Relaxed structures: Ti2AlN

Biaxial strain was applied to Ti2AlN in the (0001) plane. Positive strain is tensile. Indices refer to the conventional cell of the ordered crystal (P63/mmc). The atoms and the rest of the lattice relaxed, so that the only stress is the imposed one.

Ti2AlN (P63/mmc), relaxed in AM05 (VASP):
{"group": "P6_3/mmc", "cell": {"a": 2.962, "c": 13.542}, "sites": [["Al", "2d", "1/3", "2/3", 0.75], ["N", "2a", 0, 0, 0], ["Ti", "4f", "1/3", "2/3", 0.085]]}

Ti2AlN (P63/mmc), -1% biaxial strain in the (0001) plane, relaxed in PBEsol (our DFT code):
{"group": "P6_3/mmc", "cell": {"a": 2.935, "c": 13.612}, "sites": [["Al", "2d", "1/3", "2/3", 0.75], ["N", "2a", 0, 0, 0], ["Ti", "4f", "1/3", "2/3", 0.0852]]}

Ti2AlN (P63/mmc), -1% biaxial strain in the (0001) plane, relaxed in AM05 (VASP):
{"group": "P6_3/mmc", "cell": {"a": 2.932, "c": 13.626}, "sites": [["Al", "2d", "1/3", "2/3", 0.75], ["N", "2a", 0, 0, 0], ["Ti", "4f", "1/3", "2/3", 0.0852]]}

Ti2AlN (P63/mmc), -1% biaxial strain in the (0001) plane, relaxed in BLYP (SIESTA):
{"group": "P6_3/mmc", "cell": {"a": 3.012, "c": 13.879}, "sites": [["Al", "2d", "1/3", "2/3", 0.75], ["N", "2a", 0, 0, 0], ["Ti", "4f", "1/3", "2/3", 0.0856]]}

Ti2AlN (P63/mmc), -2% biaxial strain in the (0001) plane, relaxed in PBEsol (our DFT code):
{"group": "P6_3/mmc", "cell": {"a": 2.906, "c": 13.695}, "sites": [["Al", "2d", "1/3", "2/3", 0.75], ["N", "2a", 0, 0, 0], ["Ti", "4f", "1/3", "2/3", 0.0855]]}

Ti2AlN (P63/mmc), -2% biaxial strain in the (0001) plane, relaxed in AM05 (VASP):
{"group": "P6_3/mmc", "cell": {"a": 2.902, "c": 13.708}, "sites": [["Al", "2d", "1/3", "2/3", 0.75], ["N", "2a", 0, 0, 0], ["Ti", "4f", "1/3", "2/3", 0.0854]]}

Ti2AlN (P63/mmc), -2% biaxial strain in the (0001) plane, relaxed in BLYP (SIESTA):
{"group": "P6_3/mmc", "cell": {"a": 2.982, "c": 13.963}, "sites": [["Al", "2d", "1/3", "2/3", 0.75], ["N", "2a", 0, 0, 0], ["Ti", "4f", "1/3", "2/3", 0.0858]]}

Ti2AlN (P63/mmc), -3% biaxial strain in the (0001) plane, relaxed in PBEsol (our DFT code):
{"group": "P6_3/mmc", "cell": {"a": 2.876, "c": 13.776}, "sites": [["Al", "2d", "1/3", "2/3", 0.75], ["N", "2a", 0, 0, 0], ["Ti", "4f", "1/3", "2/3", 0.0857]]}

Ti2AlN (P63/mmc), -3% biaxial strain in the (0001) plane, relaxed in AM05 (VASP):
{"group": "P6_3/mmc", "cell": {"a": 2.873, "c": 13.787}, "sites": [["Al", "2d", "1/3", "2/3", 0.75], ["N", "2a", 0, 0, 0], ["Ti", "4f", "1/3", "2/3", 0.0856]]}

Ti2AlN (P63/mmc), -3% biaxial strain in the (0001) plane, relaxed in r2SCAN (our DFT code):
{"group": "P6_3/mmc", "cell": {"a": 2.888, "c": 13.85}, "sites": [["Al", "2d", "1/3", "2/3", 0.75], ["N", "2a", 0, 0, 0], ["Ti", "4f", "1/3", "2/3", 0.0863]]}

Ti2AlN (P63/mmc), -3% biaxial strain in the (0001) plane, relaxed in BLYP (SIESTA):
{"group": "P6_3/mmc", "cell": {"a": 2.951, "c": 14.045}, "sites": [["Al", "2d", "1/3", "2/3", 0.75], ["N", "2a", 0, 0, 0], ["Ti", "4f", "1/3", "2/3", 0.086]]}

Ti2AlN (P63/mmc), -3% biaxial strain in the (0001) plane, other dimensions held, relaxed in PBEsol (our DFT code):
{"group": "P6_3/mmc", "cell": {"a": 2.876, "c": 13.527}, "sites": [["Al", "2d", "1/3", "2/3", 0.75], ["N", "2a", 0, 0, 0], ["Ti", "4f", "1/3", "2/3", 0.0864]]}

Ti2AlN (P63/mmc), -3% biaxial strain in the (0001) plane, other dimensions held, relaxed in AM05 (VASP):
{"group": "P6_3/mmc", "cell": {"a": 2.873, "c": 13.542}, "sites": [["Al", "2d", "1/3", "2/3", 0.75], ["N", "2a", 0, 0, 0], ["Ti", "4f", "1/3", "2/3", 0.0863]]}

Ti2AlN (P63/mmc), -3% biaxial strain in the (0001) plane, other dimensions held, relaxed in BLYP (SIESTA):
{"group": "P6_3/mmc", "cell": {"a": 2.951, "c": 13.795}, "sites": [["Al", "2d", "1/3", "2/3", 0.75], ["N", "2a", 0, 0, 0], ["Ti", "4f", "1/3", "2/3", 0.0867]]}
